Relaxed structures: Pd3PtSe4S4

Biaxial strain was applied to Pd3PtSe4S4 in the (001) plane. Positive strain is tensile. Indices refer to the conventional cell of the ordered crystal (P-1). The atoms and the rest of the lattice relaxed, so that the only stress is the imposed one.

Pd3PtSe4S4 (P-1), -1.5% biaxial strain in the (001) plane, relaxed in PBEsol (VASP):
{"group": "P-1", "cell": {"a": 5.475, "b": 5.599, "c": 8.054, "alpha": 88.45, "beta": 89.89, "gamma": 89.93}, "sites": [["Pd", "1a", 0, 0, 0], ["Pd", "1e", 0.5, 0.5, 0], ["Pd", "1g", 0, 0.5, 0.5], ["Pt", "1f", 0.5, 0, 0.5], ["S", "2i", 0.1085, 0.8844, 0.575], ["S", "2i", 0.3935, 0.3827, 0.5758], ["Se", "2i", 0.101, 0.6088, 0.1051], ["Se", "2i", 0.3985, 0.1087, 0.1051]]}

Pd3PtSe4S4 (P-1), +1.5% biaxial strain in the (001) plane, relaxed in PBEsol (VASP):
{"group": "P-1", "cell": {"a": 5.642, "b": 5.77, "c": 7.331, "alpha": 88.07, "beta": 89.64, "gamma": 89.93}, "sites": [["Pd", "1a", 0, 0, 0], ["Pd", "1e", 0.5, 0.5, 0], ["Pd", "1g", 0, 0.5, 0.5], ["Pt", "1f", 0.5, 0, 0.5], ["S", "2i", 0.1103, 0.8856, 0.575], ["S", "2i", 0.3917, 0.3822, 0.5753], ["Se", "2i", 0.1072, 0.6123, 0.1064], ["Se", "2i", 0.3908, 0.1129, 0.1056]]}

Pd3PtSe4S4 (P-1), +3% biaxial strain in the (001) plane, relaxed in PBEsol (VASP):
{"group": "P-1", "cell": {"a": 5.725, "b": 5.855, "c": 7.032, "alpha": 87.47, "beta": 89.76, "gamma": 89.93}, "sites": [["Pd", "1a", 0, 0, 0], ["Pd", "1e", 0.5, 0.5, 0], ["Pd", "1g", 0, 0.5, 0.5], ["Pt", "1f", 0.5, 0, 0.5], ["S", "2i", 0.1106, 0.8865, 0.5761], ["S", "2i", 0.3922, 0.3826, 0.5761], ["Se", "2i", 0.1094, 0.6122, 0.1074], ["Se", "2i", 0.3891, 0.1129, 0.1064]]}

Pd3PtSe4S4 (P-1), +3% biaxial strain in the (001) plane, other dimensions held, relaxed in PBEsol (VASP):
{"group": "P-1", "cell": {"a": 5.725, "b": 5.855, "c": 7.673, "alpha": 88.36, "beta": 89.75, "gamma": 89.93}, "sites": [["Pd", "1a", 0, 0, 0], ["Pd", "1e", 0.5, 0.5, 0], ["Pd", "1g", 0, 0.5, 0.5], ["Pt", "1f", 0.5, 0, 0.5], ["S", "2i", 0.1138, 0.884, 0.567], ["S", "2i", 0.3889, 0.3801, 0.5671], ["Se", "2i", 0.1108, 0.6156, 0.0968], ["Se", "2i", 0.3878, 0.116, 0.0961]]}
